Relaxed structures: C4H12Br6O4Ta2

In C4H12Br6O4Ta2, every Br atom was replaced by Cl or I. Each began in the structure of C4H12Br6O4Ta2, and the atoms and the lattice relaxed within its symmetry.

C4H12Br6O4Ta2 (P-1), relaxed in vdW-DF2 (VASP):
{"group": "P-1", "cell": {"a": 6.63, "b": 7.366, "c": 9.543, "alpha": 75.92, "beta": 82.63, "gamma": 78.62}, "sites": [["Br", "2i", 0.2544, 0.011, 0.6496], ["Br", "2i", 0.2575, 0.2494, 0.2166], ["Br", "2i", 0.2729, 0.39, 0.8237], ["C", "2i", 0.199, 0.7936, 0.0237], ["C", "2i", 0.2359, 0.6346, 0.4212], ["H", "2i", 0.0886, 0.6282, 0.3846], ["H", "2i", 0.09, 0.8135, 0.1163], ["H", "2i", 0.1203, 0.8299, 0.925], ["H", "2i", 0.2143, 0.6571, 0.5313], ["H", "2i", 0.2831, 0.6481, 0.0407], ["H", "2i", 0.3471, 0.5053, 0.414], ["O", "2i", 0.3172, 0.794, 0.3274], ["O", "2i", 0.3514, 0.9232, 0.0079], ["Ta", "2i", 0.4893, 0.934, 0.1927]]}

C4H12Br6O4Ta2 (P-1), relaxed in r2SCAN+D3(BJ)-ATM (our DFT code):
{"group": "P-1", "cell": {"a": 6.492, "b": 7.284, "c": 9.327, "alpha": 76.01, "beta": 80.9, "gamma": 77.73}, "sites": [["Br", "2i", 0.2544, 0.2488, 0.2189], ["Br", "2i", 0.2576, 0.0098, 0.6546], ["Br", "2i", 0.2757, 0.3854, 0.8271], ["C", "2i", 0.2018, 0.7959, 0.03], ["C", "2i", 0.2308, 0.6387, 0.418], ["H", "2i", 0.0816, 0.8235, 0.1213], ["H", "2i", 0.0876, 0.6277, 0.3756], ["H", "2i", 0.1287, 0.8223, 0.9282], ["H", "2i", 0.1932, 0.6596, 0.5317], ["H", "2i", 0.2875, 0.6481, 0.0546], ["H", "2i", 0.3506, 0.5091, 0.4131], ["O", "2i", 0.3127, 0.7981, 0.3289], ["O", "2i", 0.3512, 0.925, 0.0102], ["Ta", "2i", 0.4871, 0.9359, 0.1924]]}

C4H12Cl6O4Ta2 (P-1), relaxed in HSE06+D3 (VASP):
{"group": "P-1", "cell": {"a": 6.438, "b": 7.044, "c": 9.148, "alpha": 76.38, "beta": 81.08, "gamma": 76.26}, "sites": [["C", "2i", 0.2129, 0.7835, 0.0225], ["C", "2i", 0.2241, 0.6386, 0.427], ["Cl", "2i", 0.2592, 0.2404, 0.2163], ["Cl", "2i", 0.2726, 0.3717, 0.8295], ["Cl", "2i", 0.2759, 0.0098, 0.6598], ["H", "2i", 0.0732, 0.6397, 0.3864], ["H", "2i", 0.0887, 0.8051, 0.1157], ["H", "2i", 0.1391, 0.8132, 0.9183], ["H", "2i", 0.1937, 0.6645, 0.542], ["H", "2i", 0.3069, 0.631, 0.0437], ["H", "2i", 0.3349, 0.4955, 0.4233], ["O", "2i", 0.3165, 0.7919, 0.3332], ["O", "2i", 0.3532, 0.9204, 0.0087], ["Ta", "2i", 0.4868, 0.9335, 0.1948]]}

C4H12Cl6O4Ta2 (P-1), relaxed in rVV10 (our DFT code):
{"group": "P-1", "cell": {"a": 6.263, "b": 7.033, "c": 8.978, "alpha": 77.59, "beta": 81.35, "gamma": 76.04}, "sites": [["C", "2i", 0.203, 0.7809, 0.0199], ["C", "2i", 0.2147, 0.6408, 0.4312], ["Cl", "2i", 0.2498, 0.2576, 0.2175], ["Cl", "2i", 0.2668, 0.0039, 0.6515], ["Cl", "2i", 0.2793, 0.3779, 0.8227], ["H", "2i", 0.0619, 0.6357, 0.3877], ["H", "2i", 0.0785, 0.798, 0.1182], ["H", "2i", 0.123, 0.8114, 0.9146], ["H", "2i", 0.1803, 0.6622, 0.5506], ["H", "2i", 0.307, 0.6298, 0.0359], ["H", "2i", 0.3397, 0.5031, 0.4212], ["O", "2i", 0.2982, 0.8052, 0.3411], ["O", "2i", 0.3435, 0.9242, 0.0074], ["Ta", "2i", 0.4814, 0.9408, 0.2]]}

C4H12Cl6O4Ta2 (P-1), relaxed in r2SCAN+D3(BJ) (our DFT code):
{"group": "P-1", "cell": {"a": 6.28, "b": 7.041, "c": 8.99, "alpha": 77.24, "beta": 80.26, "gamma": 75.75}, "sites": [["C", "2i", 0.2055, 0.7845, 0.0248], ["C", "2i", 0.2179, 0.6413, 0.4278], ["Cl", "2i", 0.2517, 0.2525, 0.2181], ["Cl", "2i", 0.271, 0.006, 0.657], ["Cl", "2i", 0.2808, 0.3745, 0.8266], ["H", "2i", 0.0696, 0.6334, 0.3837], ["H", "2i", 0.0794, 0.8052, 0.1221], ["H", "2i", 0.1286, 0.8121, 0.9205], ["H", "2i", 0.1778, 0.6628, 0.5464], ["H", "2i", 0.3072, 0.6337, 0.0433], ["H", "2i", 0.3446, 0.5053, 0.4191], ["O", "2i", 0.3002, 0.8051, 0.3389], ["O", "2i", 0.3457, 0.9252, 0.0093], ["Ta", "2i", 0.4816, 0.94, 0.1978]]}

C4H12Cl6O4Ta2 (P-1), relaxed in vdW-DF2 (VASP):
{"group": "P-1", "cell": {"a": 6.398, "b": 7.119, "c": 9.145, "alpha": 77.46, "beta": 81.98, "gamma": 76.56}, "sites": [["C", "2i", 0.2033, 0.7809, 0.0177], ["C", "2i", 0.22, 0.6394, 0.4311], ["Cl", "2i", 0.2551, 0.2528, 0.217], ["Cl", "2i", 0.269, 0.0068, 0.6511], ["Cl", "2i", 0.2783, 0.3765, 0.823], ["H", "2i", 0.0695, 0.6347, 0.3902], ["H", "2i", 0.0845, 0.7979, 0.1137], ["H", "2i", 0.125, 0.8145, 0.9145], ["H", "2i", 0.1916, 0.6644, 0.5464], ["H", "2i", 0.3031, 0.6328, 0.0327], ["H", "2i", 0.3399, 0.504, 0.4223], ["O", "2i", 0.3033, 0.8024, 0.3377], ["O", "2i", 0.3461, 0.9227, 0.0068], ["Ta", "2i", 0.483, 0.9386, 0.1986]]}

C4H12Cl6O4Ta2 (P-1), relaxed in r2SCAN+D3(BJ)-ATM (our DFT code):
{"group": "P-1", "cell": {"a": 6.308, "b": 7.07, "c": 9.013, "alpha": 77.25, "beta": 80.16, "gamma": 75.68}, "sites": [["C", "2i", 0.2069, 0.7851, 0.0254], ["C", "2i", 0.2197, 0.6424, 0.4269], ["Cl", "2i", 0.2517, 0.2512, 0.2181], ["Cl", "2i", 0.2725, 0.0056, 0.6577], ["Cl", "2i", 0.2803, 0.3726, 0.8272], ["H", "2i", 0.0699, 0.6365, 0.3847], ["H", "2i", 0.0791, 0.8085, 0.121], ["H", "2i", 0.133, 0.8105, 0.9205], ["H", "2i", 0.183, 0.6624, 0.5457], ["H", "2i", 0.3071, 0.6347, 0.0463], ["H", "2i", 0.3447, 0.5066, 0.4162], ["O", "2i", 0.3015, 0.8056, 0.3382], ["O", "2i", 0.3468, 0.9249, 0.0095], ["Ta", "2i", 0.4819, 0.9403, 0.1974]]}

C4H12I6O4Ta2 (P-1), relaxed in rVV10 (our DFT code):
{"group": "P-1", "cell": {"a": 6.756, "b": 7.586, "c": 9.841, "alpha": 74.35, "beta": 83.86, "gamma": 80.51}, "sites": [["C", "2i", 0.1957, 0.8091, 0.026], ["C", "2i", 0.2413, 0.6387, 0.4066], ["H", "2i", 0.0908, 0.8332, 0.1141], ["H", "2i", 0.0996, 0.6256, 0.3672], ["H", "2i", 0.1174, 0.8449, 0.9283], ["H", "2i", 0.2137, 0.6616, 0.5129], ["H", "2i", 0.266, 0.664, 0.0486], ["H", "2i", 0.3512, 0.5137, 0.4081], ["I", "2i", 0.2392, 0.0119, 0.6398], ["I", "2i", 0.2585, 0.2573, 0.2117], ["I", "2i", 0.2664, 0.4068, 0.8152], ["O", "2i", 0.3228, 0.7928, 0.3151], ["O", "2i", 0.3544, 0.9262, 0.0074], ["Ta", "2i", 0.4923, 0.9335, 0.187]]}

C4H12I6O4Ta2 (P-1), relaxed in r2SCAN+D3(BJ) (our DFT code):
{"group": "P-1", "cell": {"a": 6.828, "b": 7.619, "c": 9.87, "alpha": 74.06, "beta": 82.77, "gamma": 79.88}, "sites": [["C", "2i", 0.2029, 0.8113, 0.0331], ["C", "2i", 0.2496, 0.6407, 0.402], ["H", "2i", 0.0943, 0.8446, 0.1163], ["H", "2i", 0.1153, 0.6251, 0.3596], ["H", "2i", 0.1318, 0.8385, 0.9355], ["H", "2i", 0.2124, 0.6656, 0.5064], ["H", "2i", 0.2706, 0.667, 0.0638], ["H", "2i", 0.3606, 0.5171, 0.4074], ["I", "2i", 0.2407, 0.0139, 0.6483], ["I", "2i", 0.2627, 0.4002, 0.8208], ["I", "2i", 0.2639, 0.2495, 0.2146], ["O", "2i", 0.3316, 0.7923, 0.3121], ["O", "2i", 0.3589, 0.9259, 0.0105], ["Ta", "2i", 0.4956, 0.9325, 0.1844]]}

C4H12I6O4Ta2 (P-1), relaxed in vdW-DF2 (VASP):
{"group": "P-1", "cell": {"a": 7.008, "b": 7.727, "c": 10.217, "alpha": 73.21, "beta": 87.87, "gamma": 81.44}, "sites": [["C", "2i", 0.2021, 0.8119, 0.013], ["C", "2i", 0.2608, 0.6343, 0.3978], ["H", "2i", 0.1088, 0.8286, 0.0974], ["H", "2i", 0.1187, 0.6266, 0.3614], ["H", "2i", 0.1217, 0.8582, 0.9173], ["H", "2i", 0.2493, 0.6612, 0.4971], ["H", "2i", 0.2679, 0.6698, 0.0316], ["H", "2i", 0.3593, 0.5085, 0.403], ["I", "2i", 0.2396, 0.0226, 0.633], ["I", "2i", 0.2578, 0.4071, 0.8089], ["I", "2i", 0.2687, 0.2472, 0.2022], ["O", "2i", 0.3392, 0.7838, 0.3027], ["O", "2i", 0.3596, 0.9252, 0.0023], ["Ta", "2i", 0.4986, 0.9276, 0.1835]]}

C4H12I6O4Ta2 (P-1), relaxed in r2SCAN+D3(BJ)-ATM (our DFT code):
{"group": "P-1", "cell": {"a": 6.855, "b": 7.642, "c": 9.905, "alpha": 73.99, "beta": 83.0, "gamma": 80.0}, "sites": [["C", "2i", 0.2035, 0.8122, 0.0333], ["C", "2i", 0.2512, 0.6417, 0.4005], ["H", "2i", 0.0948, 0.8472, 0.1149], ["H", "2i", 0.1169, 0.627, 0.3584], ["H", "2i", 0.1338, 0.8378, 0.9356], ["H", "2i", 0.2152, 0.6664, 0.5046], ["H", "2i", 0.2699, 0.6682, 0.0658], ["H", "2i", 0.3609, 0.5181, 0.4059], ["I", "2i", 0.2399, 0.0141, 0.6493], ["I", "2i", 0.2629, 0.399, 0.821], ["I", "2i", 0.2663, 0.2484, 0.2139], ["O", "2i", 0.3335, 0.7926, 0.311], ["O", "2i", 0.3595, 0.926, 0.0106], ["Ta", "2i", 0.4966, 0.9325, 0.1838]]}

C4H12I6O4Ta2 (P-1), held on the lattice of C4H12Br6O4Ta2, relaxed in HSE06+D3 (VASP):
{"group": "P-1", "cell": {"a": 6.623, "b": 7.269, "c": 9.48, "alpha": 74.98, "beta": 81.63, "gamma": 78.22}, "sites": [["C", "2i", 0.1965, 0.8079, 0.033], ["C", "2i", 0.2466, 0.629, 0.4209], ["H", "2i", 0.0877, 0.8356, 0.1257], ["H", "2i", 0.1061, 0.613, 0.3813], ["H", "2i", 0.1161, 0.8434, 0.9348], ["H", "2i", 0.21, 0.6613, 0.5286], ["H", "2i", 0.2711, 0.6566, 0.0548], ["H", "2i", 0.3608, 0.4962, 0.4268], ["I", "2i", 0.2333, 0.018, 0.6441], ["I", "2i", 0.2523, 0.417, 0.8283], ["I", "2i", 0.255, 0.2578, 0.2276], ["O", "2i", 0.3302, 0.7814, 0.3239], ["O", "2i", 0.3538, 0.9262, 0.0105], ["Ta", "2i", 0.4947, 0.9262, 0.1894]]}

C4H12I6O4Ta2 (P-1), held on the lattice of C4H12Br6O4Ta2, relaxed in rVV10 (our DFT code):
{"group": "P-1", "cell": {"a": 6.435, "b": 7.25, "c": 9.288, "alpha": 76.39, "beta": 82.02, "gamma": 78.14}, "sites": [["C", "2i", 0.1835, 0.8077, 0.0307], ["C", "2i", 0.2334, 0.6346, 0.425], ["H", "2i", 0.0737, 0.8327, 0.128], ["H", "2i", 0.0965, 0.6097, 0.3782], ["H", "2i", 0.0974, 0.8418, 0.9315], ["H", "2i", 0.1832, 0.6656, 0.5358], ["H", "2i", 0.2668, 0.6575, 0.0489], ["H", "2i", 0.3615, 0.5073, 0.4314], ["I", "2i", 0.2219, 0.0135, 0.6351], ["I", "2i", 0.2549, 0.2766, 0.2268], ["I", "2i", 0.2644, 0.4248, 0.8229], ["O", "2i", 0.312, 0.7949, 0.3322], ["O", "2i", 0.3426, 0.932, 0.0083], ["Ta", "2i", 0.4917, 0.9325, 0.1944]]}

C4H12I6O4Ta2 (P-1), held on the lattice of C4H12Br6O4Ta2, relaxed in r2SCAN+D3(BJ) (our DFT code):
{"group": "P-1", "cell": {"a": 6.447, "b": 7.26, "c": 9.295, "alpha": 76.13, "beta": 81.33, "gamma": 78.07}, "sites": [["C", "2i", 0.1887, 0.8076, 0.0339], ["C", "2i", 0.2351, 0.6363, 0.4219], ["H", "2i", 0.0763, 0.8361, 0.1288], ["H", "2i", 0.1004, 0.6121, 0.3751], ["H", "2i", 0.1068, 0.8378, 0.9349], ["H", "2i", 0.183, 0.6678, 0.5318], ["H", "2i", 0.2701, 0.6584, 0.0557], ["H", "2i", 0.3613, 0.5092, 0.4291], ["I", "2i", 0.2263, 0.0121, 0.6406], ["I", "2i", 0.253, 0.2692, 0.2281], ["I", "2i", 0.2634, 0.4205, 0.8255], ["O", "2i", 0.3158, 0.794, 0.3294], ["O", "2i", 0.3464, 0.9305, 0.01], ["Ta", "2i", 0.4918, 0.9317, 0.1924]]}

C4H12I6O4Ta2 (P-1), held on the lattice of C4H12Br6O4Ta2, relaxed in vdW-DF2 (VASP):
{"group": "P-1", "cell": {"a": 6.618, "b": 7.38, "c": 9.527, "alpha": 76.07, "beta": 82.96, "gamma": 78.8}, "sites": [["C", "2i", 0.1863, 0.8086, 0.0293], ["C", "2i", 0.2453, 0.6341, 0.4228], ["H", "2i", 0.0853, 0.8315, 0.1246], ["H", "2i", 0.1003, 0.8476, 0.9334], ["H", "2i", 0.1078, 0.6114, 0.3815], ["H", "2i", 0.2075, 0.6657, 0.5297], ["H", "2i", 0.2641, 0.6618, 0.0447], ["H", "2i", 0.3669, 0.5099, 0.4265], ["I", "2i", 0.221, 0.0159, 0.637], ["I", "2i", 0.2598, 0.271, 0.2251], ["I", "2i", 0.2608, 0.4212, 0.822], ["O", "2i", 0.3205, 0.7936, 0.3272], ["O", "2i", 0.3468, 0.93, 0.0081], ["Ta", "2i", 0.4946, 0.932, 0.1923]]}

C4H12I6O4Ta2 (P-1), held on the lattice of C4H12Br6O4Ta2, relaxed in r2SCAN+D3(BJ)-ATM (our DFT code):
{"group": "P-1", "cell": {"a": 6.485, "b": 7.278, "c": 9.336, "alpha": 75.95, "beta": 81.14, "gamma": 77.8}, "sites": [["C", "2i", 0.1913, 0.8076, 0.0344], ["C", "2i", 0.2388, 0.6363, 0.4215], ["H", "2i", 0.0807, 0.8339, 0.1302], ["H", "2i", 0.1028, 0.6136, 0.3769], ["H", "2i", 0.1081, 0.8402, 0.9364], ["H", "2i", 0.1905, 0.6663, 0.5317], ["H", "2i", 0.2731, 0.6584, 0.054], ["H", "2i", 0.3643, 0.5091, 0.4264], ["I", "2i", 0.2283, 0.0125, 0.6416], ["I", "2i", 0.2522, 0.2688, 0.228], ["I", "2i", 0.2622, 0.4194, 0.826], ["O", "2i", 0.3175, 0.7942, 0.3288], ["O", "2i", 0.3476, 0.9304, 0.0105], ["Ta", "2i", 0.4919, 0.9321, 0.1918]]}
